Relaxed structures: TiMo5PtAl

In TiMo5PtAl, a fraction x of the Mo atoms was replaced by W. Every composition used one cell of 8 atoms with 5 of these sites, and the atoms and the lattice relaxed.

TiMo5PtAl (Pmm2), relaxed in PBEsol (our DFT code):
{"group": "Pmm2", "cell": {"a": 4.934, "b": 4.969, "c": 4.933}, "sites": [["Al", "1d", 0.5, 0.5, 0.4977], ["Mo", "1c", 0.5, 0, 0.7431], ["Mo", "2f", 0.2534, 0.5, 0.9963], ["Mo", "2g", 0, 0.2519, 0.5056], ["Pt", "1a", 0, 0, 0.0077], ["Ti", "1c", 0.5, 0, 0.2477]]}

TiMo5PtAl (Pmm2), relaxed in r2SCAN-L (VASP):
{"group": "Pmm2", "cell": {"a": 4.977, "b": 5.016, "c": 4.983}, "sites": [["Al", "1d", 0.5, 0.5, 0.4973], ["Mo", "1c", 0.5, 0, 0.7402], ["Mo", "2f", 0.2544, 0.5, 0.9957], ["Mo", "2g", 0, 0.2525, 0.507], ["Pt", "1a", 0, 0, 0.0102], ["Ti", "1c", 0.5, 0, 0.2468]]}

TiMo5PtAl (Pmm2), relaxed in r2SCAN+SOC (our DFT code):
{"group": "Pmm2", "cell": {"a": 4.959, "b": 4.999, "c": 4.965}, "sites": [["Al", "1d", 0.5, 0.5, 0.4976], ["Mo", "1c", 0.5, 0, 0.7414], ["Mo", "2f", 0.2541, 0.5, 0.9956], ["Mo", "2g", 0, 0.2521, 0.5068], ["Pt", "1a", 0, 0, 0.0096], ["Ti", "1c", 0.5, 0, 0.2466]]}

TiMo5PtAl (Pmm2), relaxed in HSE06 (our DFT code):
{"group": "Pmm2", "cell": {"a": 4.935, "b": 4.979, "c": 4.944}, "sites": [["Al", "1d", 0.5, 0.5, 0.4962], ["Mo", "1c", 0.5, 0, 0.7379], ["Mo", "2f", 0.256, 0.5, 0.9928], ["Mo", "2g", 0, 0.2523, 0.5102], ["Pt", "1a", 0, 0, 0.0153], ["Ti", "1c", 0.5, 0, 0.2447]]}

TiMo3W2PtAl (Pm), relaxed in PBEsol (our DFT code):
{"group": "Pm", "cell": {"a": 4.951, "b": 4.958, "c": 4.958, "beta": 90.06}, "sites": [["Al", "1b", 0.501, 0.5, 0.4961], ["Mo", "1b", 0.7444, 0.5, 0.9959], ["Mo", "2c", 0.001, 0.2518, 0.5053], ["Pt", "1a", 0.0004, 0, 0.0074], ["Ti", "1a", 0.5007, 0, 0.2488], ["W", "1a", 0.5002, 0, 0.7474], ["W", "1b", 0.2512, 0.5, 0.9938]]}

TiMo3W2PtAl (Pm), relaxed in r2SCAN-L (VASP):
{"group": "Pm", "cell": {"a": 4.993, "b": 4.999, "c": 5.006, "beta": 90.09}, "sites": [["Al", "1b", 0.5007, 0.5, 0.4957], ["Mo", "1b", 0.7439, 0.5, 0.9956], ["Mo", "2c", 0.001, 0.2524, 0.5068], ["Pt", "1a", 0.0005, 0, 0.0096], ["Ti", "1a", 0.5006, 0, 0.2477], ["W", "1a", 0.5001, 0, 0.7452], ["W", "1b", 0.2521, 0.5, 0.9926]]}

TiMo2W3PtAl (P1), relaxed in PBEsol (our DFT code):
8
Lattice="4.9812 -0.0001 -0.0051 -0.0001 4.951 0.0028 -0.0051 0.0028 4.9486" pbc="T T T"
W 2.489 1.244 0.031
Mo 2.49 3.686 0.021
W 4.96 2.478 1.251
Mo 1.26 0.006 2.446
W 3.737 0.007 2.443
Al 2.483 2.482 2.493
Ti 0.002 2.481 3.718
Pt -0.005 0.004 4.907

TiMo2W3PtAl (P1), relaxed in r2SCAN-L (VASP):
8
Lattice="5.0257 -0.0003 -0.0089 -0.0003 4.9908 0.0038 -0.0088 0.0038 4.9944" pbc="T T T"
W 2.512 1.258 0.035
Mo 2.512 3.712 0.022
W 4.996 2.497 1.271
Mo 1.271 0.006 2.46
W 3.767 0.007 2.455
Al 2.502 2.501 2.516
Ti 0.006 2.501 3.759
Pt -0.009 0.006 4.94

TiMo2W3PtAl (P1), relaxed in r2SCAN+SOC (our DFT code):
8
Lattice="5.0079 -0.0004 -0.0074 -0.0004 4.973 0.004 -0.0073 0.0039 4.9732" pbc="T T T"
W 2.503 1.25 0.035
Mo 2.503 3.7 0.021
W 4.98 2.489 1.261
W 3.757 0.007 2.448
Mo 1.267 0.006 2.451
Al 2.495 2.492 2.504
Ti 0.006 2.492 3.744
Pt 4.999 0.009 4.919

TiMo2W3PtAl (P1), relaxed in HSE06 (our DFT code):
8
Lattice="4.9968 -0.0004 -0.0221 -0.0004 4.9604 0.0071 -0.022 0.007 4.9562" pbc="T T T"
W 2.494 1.249 0.045
Mo 2.495 3.682 0.02
W 4.928 2.488 1.252
Mo 1.267 0.007 2.424
W 3.748 0.006 2.422
Al 2.477 2.489 2.494
Ti 0.027 2.49 3.74
Pt 4.971 0.013 4.868

TiMoW4PtAl (Pm), relaxed in PBEsol (our DFT code):
{"group": "Pm", "cell": {"a": 4.939, "b": 5.005, "c": 4.953, "beta": 90.07}, "sites": [["Al", "1b", 0.5041, 0.5, 0.499], ["Mo", "1b", 0.0045, 0.5, 0.2555], ["Pt", "1a", 0.9908, 0, 0.9998], ["Ti", "1a", 0.751, 0, 0.4993], ["W", "1a", 0.2543, 0, 0.4996], ["W", "1b", 0.0068, 0.5, 0.7488], ["W", "2c", 0.4943, 0.2512, 0.999]]}

TiMoW4PtAl (Pm), relaxed in r2SCAN-L (VASP):
{"group": "Pm", "cell": {"a": 4.984, "b": 5.049, "c": 4.99, "beta": 90.09}, "sites": [["Al", "1b", 0.5043, 0.5, 0.499], ["Mo", "1b", 0.0047, 0.5, 0.2562], ["Pt", "1a", 0.9884, 0, 0.9998], ["Ti", "1a", 0.7521, 0, 0.4995], ["W", "1a", 0.2567, 0, 0.4997], ["W", "1b", 0.0079, 0.5, 0.7479], ["W", "2c", 0.4929, 0.2515, 0.999]]}

TiW5PtAl (Pmm2), relaxed in PBEsol (our DFT code):
{"group": "Pmm2", "cell": {"a": 4.983, "b": 4.996, "c": 4.933}, "sites": [["Al", "1d", 0.5, 0.5, 0.4954], ["Pt", "1a", 0, 0, 0.0081], ["Ti", "1c", 0.5, 0, 0.2495], ["W", "1c", 0.5, 0, 0.7474], ["W", "2f", 0.2527, 0.5, 0.9946], ["W", "2g", 0, 0.2518, 0.5052]]}

TiW5PtAl (Pmm2), relaxed in r2SCAN-L (VASP):
{"group": "Pmm2", "cell": {"a": 5.021, "b": 5.039, "c": 4.975}, "sites": [["Al", "1d", 0.5, 0.5, 0.4951], ["Pt", "1a", 0, 0, 0.0104], ["Ti", "1c", 0.5, 0, 0.2485], ["W", "1c", 0.5, 0, 0.7451], ["W", "2f", 0.2533, 0.5, 0.9939], ["W", "2g", 0, 0.2521, 0.5065]]}

TiW5PtAl (Pmm2), relaxed in r2SCAN+SOC (our DFT code):
{"group": "Pmm2", "cell": {"a": 5.005, "b": 5.02, "c": 4.952}, "sites": [["Al", "1d", 0.5, 0.5, 0.4953], ["Pt", "1a", 0, 0, 0.0093], ["Ti", "1c", 0.5, 0, 0.2483], ["W", "1c", 0.5, 0, 0.7459], ["W", "2f", 0.2527, 0.5, 0.994], ["W", "2g", 0, 0.2518, 0.5066]]}
